Relaxed structures: Ba2Fe4P3Br3

A uniaxial stress strained Ba2Fe4P3Br3 along [100]. Positive strain is tensile. Indices refer to the conventional cell of the ordered crystal (Amm2). The atoms and the rest of the lattice relaxed, so that the only stress is the imposed one.

Ba2Fe4P3Br3 (Amm2), -3% uniaxial strain along [100], spin-polarized, relaxed in PBEsol (VASP):
{"group": "Amm2", "cell": {"a": 5.02, "b": 7.767, "c": 13.491}, "sites": [["Ba", "2a", 0, 0, 0.2617], ["Ba", "2b", 0.5, 0, 0.704], ["Br", "2a", 0, 0, 0.8808], ["Br", "4e", 0.5, 0.2088, 0.3752], ["Fe", "8f", 0.2492, 0.1582, 0.0201], ["P", "2b", 0.5, 0, 0.1233], ["P", "4d", 0, 0.1514, 0.5997]]}

Ba2Fe4P3Br3 (Amm2), -1.5% uniaxial strain along [100], spin-polarized, relaxed in PBEsol (VASP):
{"group": "Amm2", "cell": {"a": 5.097, "b": 7.734, "c": 13.388}, "sites": [["Ba", "2a", 0, 0, 0.2626], ["Ba", "2b", 0.5, 0, 0.7013], ["Br", "2a", 0, 0, 0.8807], ["Br", "4e", 0.5, 0.2101, 0.375], ["Fe", "8f", 0.2497, 0.1582, 0.0203], ["P", "2b", 0.5, 0, 0.1248], ["P", "4d", 0, 0.1512, 0.5997]]}

Ba2Fe4P3Br3 (Amm2), +1.5% uniaxial strain along [100], spin-polarized, relaxed in PBEsol (VASP):
{"group": "Amm2", "cell": {"a": 5.252, "b": 7.667, "c": 13.202}, "sites": [["Ba", "2a", 0, 0, 0.2641], ["Ba", "2b", 0.5, 0, 0.6957], ["Br", "2a", 0, 0, 0.8812], ["Br", "4e", 0.5, 0.213, 0.3746], ["Fe", "8f", 0.2503, 0.158, 0.0209], ["P", "2b", 0.5, 0, 0.1278], ["P", "4d", 0, 0.1501, 0.5993]]}

Ba2Fe4P3Br3 (Amm2), +3% uniaxial strain along [100], spin-polarized, relaxed in PBEsol (VASP):
{"group": "Amm2", "cell": {"a": 5.33, "b": 7.634, "c": 13.11}, "sites": [["Ba", "2a", 0, 0, 0.2645], ["Ba", "2b", 0.5, 0, 0.6928], ["Br", "2a", 0, 0, 0.8813], ["Br", "4e", 0.5, 0.2142, 0.3746], ["Fe", "8f", 0.2503, 0.1581, 0.0211], ["P", "2b", 0.5, 0, 0.1285], ["P", "4d", 0, 0.1502, 0.5996]]}

Ba2Fe4P3Br3 (Amm2), +3% uniaxial strain along [100], other dimensions held, spin-polarized, relaxed in PBEsol (VASP):
{"group": "Amm2", "cell": {"a": 5.33, "b": 7.701, "c": 13.296}, "sites": [["Ba", "2a", 0, 0, 0.2619], ["Ba", "2b", 0.5, 0, 0.6935], ["Br", "2a", 0, 0, 0.8837], ["Br", "4e", 0.5, 0.2153, 0.375], ["Fe", "8f", 0.2504, 0.1576, 0.0214], ["P", "2b", 0.5, 0, 0.1274], ["P", "4d", 0, 0.1506, 0.5989]]}
